Relaxed structures: Ti3Cr3Al2C4

The amount of Nb in Ti3Cr3Al2C4 was varied, by putting it in place of one Ti atom (site 3 of 3) in cells of 36 and 24 atoms. In each cell the atoms and the lattice relaxed.

Ti3Cr3Al2C4 (P3m1), spin-polarized, relaxed in r2SCAN (VASP) (doubtful):
{"group": "P3m1", "cell": {"a": 3.019, "c": 17.948}, "sites": [["Al", "1a", 0, 0, 0.2527], ["Al", "1a", 0, 0, 0.747], ["C", "1b", "1/3", "2/3", 0.0812], ["C", "1b", "1/3", "2/3", 0.4233], ["C", "1c", "2/3", "1/3", 0.557], ["C", "1c", "2/3", "1/3", 0.9355], ["Cr", "1a", 0, 0, 0.4957], ["Cr", "1c", "2/3", "1/3", 0.1338], ["Cr", "1c", "2/3", "1/3", 0.3719], ["Ti", "1a", 0, 0, 0.0076], ["Ti", "1b", "1/3", "2/3", 0.6204], ["Ti", "1b", "1/3", "2/3", 0.8739]]}

Nb substituting for Ti (site 3 of 3) in Ti3Cr3Al2C4 (P3m1), 11.1% Nb, spin-polarized, relaxed in PBE (VASP):
{"group": "P31m", "cell": {"a": 5.205, "c": 17.874}, "sites": [["Al", "1a", 0, 0, 0.2547], ["Al", "1a", 0, 0, 0.7454], ["Al", "2b", "1/3", "2/3", 0.2548], ["Al", "2b", "1/3", "2/3", 0.7456], ["C", "3c", 0, 0.3334, 0.4456], ["C", "3c", 0, 0.3359, 0.0647], ["C", "3c", 0, 0.6621, 0.9151], ["C", "3c", 0, 0.6667, 0.5766], ["Cr", "1a", 0, 0, 0.508], ["Cr", "2b", "1/3", "2/3", 0.5079], ["Cr", "3c", 0, 0.3334, 0.6266], ["Cr", "3c", 0, 0.3337, 0.8626], ["Nb", "1a", 0, 0, 0.9902], ["Ti", "2b", "1/3", "2/3", 0.9906], ["Ti", "3c", 0, 0.6661, 0.1275], ["Ti", "3c", 0, 0.6667, 0.3826]]}

Nb substituting for Ti (site 3 of 3) in Ti3Cr3Al2C4 (P3m1), 16.7% Nb, spin-polarized, relaxed in PBE (VASP):
24
Lattice="3.0113 0 0 -1.5057 2.6079 0 0 0 35.74" pbc="T T T"
Nb 0 0 0.166
C 0 1.739 1.583
Cr 1.506 0.869 2.484
Al 0 0 4.592
Cr 1.506 0.869 6.706
C 0 1.739 7.596
Cr 0 0 8.822
C 1.506 0.869 9.937
Ti 0 1.739 11.058
Al 0 0 13.346
Ti 0 1.739 15.633
C 1.506 0.869 16.741
Ti 0 0 18.043
C 0 1.739 19.358
Cr 1.506 0.869 20.302
Al 0 0 22.393
Cr 1.506 0.869 24.519
C 0 1.739 25.405
Cr 0 0 26.634
C 1.506 0.869 27.744
Ti 0 1.739 28.869
Al 0 0 31.147
Ti 0 1.739 33.399
C 1.506 0.869 34.536

Nb substituting for Ti (site 3 of 3) in Ti3Cr3Al2C4 (P3m1), 16.7% Nb, spin-polarized, relaxed in r2SCAN (VASP) (doubtful):
24
Lattice="3.0304 0 0 -1.5152 2.6244 0 0 0 35.9807" pbc="T T T"
Nb 0 0 0.132
C 0 1.75 1.582
Cr 1.515 0.875 2.483
Al 0 0 4.627
Cr 1.515 0.875 6.741
C 0 1.75 7.66
Cr 0 0 8.957
C 1.515 0.875 10.055
Ti 0 1.75 11.187
Al 0 0 13.459
Ti 0 1.75 15.734
C 1.515 0.875 16.835
Ti 0 0 18.127
C 0 1.75 19.446
Cr 1.515 0.875 20.383
Al 0 0 22.514
Cr 1.515 0.875 24.65
C 0 1.75 25.568
Cr 0 0 26.869
C 1.515 0.875 27.964
Ti 0 1.75 29.102
Al 0 0 31.362
Ti 0 1.75 33.613
C 1.515 0.875 34.729
